Relaxed structures: LiAg2Ge

In LiAg2Ge, every Ag atom was replaced by Co, Cu or Pd. Each began in the structure of LiAg2Ge, and the atoms and the lattice relaxed within its symmetry.

LiCo2Ge (Fm-3m), relaxed in LDA (Quantum ESPRESSO):
{"group": "Fm-3m", "cell": {"a": 5.457}, "sites": [["Co", "8c", 0.25, 0.25, 0.25], ["Ge", "4a", 0, 0, 0], ["Li", "4b", 0, 0, 0.5]]}

LiCu2Ge (Fm-3m), relaxed in LDA (Quantum ESPRESSO):
{"group": "Fm-3m", "cell": {"a": 5.721}, "sites": [["Cu", "8c", 0.25, 0.25, 0.25], ["Ge", "4a", 0, 0, 0], ["Li", "4b", 0, 0, 0.5]]}

LiCu2Ge (Fm-3m), held on the lattice of LiAg2Ge, relaxed in PBEsol (VASP):
{"group": "Fm-3m", "cell": {"a": 6.301}, "sites": [["Cu", "8c", 0.25, 0.25, 0.25], ["Ge", "4a", 0, 0, 0], ["Li", "4b", 0, 0, 0.5]]}

LiCu2Ge (Fm-3m), held on the lattice of LiAg2Ge, relaxed in LDA (Quantum ESPRESSO):
{"group": "Fm-3m", "cell": {"a": 6.219}, "sites": [["Cu", "8c", 0.25, 0.25, 0.25], ["Ge", "4a", 0, 0, 0], ["Li", "4b", 0, 0, 0.5]]}
